ScPtCu (Cmcm)

This crystal was derived from ScNiCu (Cmcm) by replacing Ni by Pt.

Structure relaxed by r2SCAN in a DFT program. Relaxed separately: PBEsol.

Computing times, on virtual CPUs of a shared Intel Xeon server
Method | k-points | One run
r2SCAN | 10×10×7 | 2.2 min on 1 CPU
PBEsol | 10×10×7 | 92 s on 1 CPU
r2SCAN+rVV10 | 10×10×7 | 84 s on 1 CPU
HSE06 | 8×8×6 | 1.8 min on 6 CPUs
HSE03 | 8×8×6 | 87 s on 6 CPUs
One run is the wall time to compute the 6-atom cell from scratch, at fixed geometry with those k-points, plus any analysis of its bands, orbitals and charges, which differs between methods.

The plasma energy is the unscreened one, from the bands' slopes on the Fermi surface, which was sampled on a fine grid of its own, and not on the k-mesh. It is not the plasmon's energy, which is shifted by transitions between bands. Among metals that have been measured, Drude fits to optical data mostly come within 10% of such values for simple and noble metals. They are up to about 40% lower for transition metals and their compounds, and lower still for strongly correlated ones. The mean over directions is a root mean square. Spin-orbit coupling can matter with Pt: in tests on metals with 5d elements, it lowered the plasma energy by 5% typically and 17% at most. The resistivity is only the part that phonons cause in a perfect, ordered crystal, by the Boltzmann equation with harmonic phonons and no thermal expansion. In tests, half of 74 compounds measured 1.1 to 2 times r2SCAN's value, or 1.2 to 2.1 times PBEsol's, in part from their defects. A quarter measured more, carbides often several times as much, and a few about a third less than was computed. Spin-orbit coupling is left out, and can matter with Pt: in tests with Ta, W, Re, Ir and Pt, leaving it out put the resistivity 4 to 36% low. The mean over directions is the inverse of the mean conductivity, and is near a polycrystal's value.

The crystal is orthorhombic (Cmcm). Its primitive cell in POSCAR format:
ScPtCu
1.0
2.1025 -4.5551 0
2.1025 4.5551 0
0 0 5.1314
Sc Pt Cu
2 2 2
Direct
0.7092 0.2908 0.25
0.2908 0.7092 0.75
0.4013 0.5987 0.25
0.5987 0.4013 0.75
0 0 0
0 0 0.5

At 0 K, r2SCAN finds no imaginary vibration in a supercell of 192 atoms.

Property | r2SCAN | PBEsol
Formation energy (eV/atom) | −0.878 | −0.797
Volume per atom (Å³) | 16.38 | 16.04
Resistivity from phonons at 300 K (mean over directions), in μΩ cm | 22.0 | 21.5
Drude plasma energy (mean over directions), in eV | 4.20 | 4.12

It has no band gap in r2SCAN. It has none in HSE06 or HSE03 either.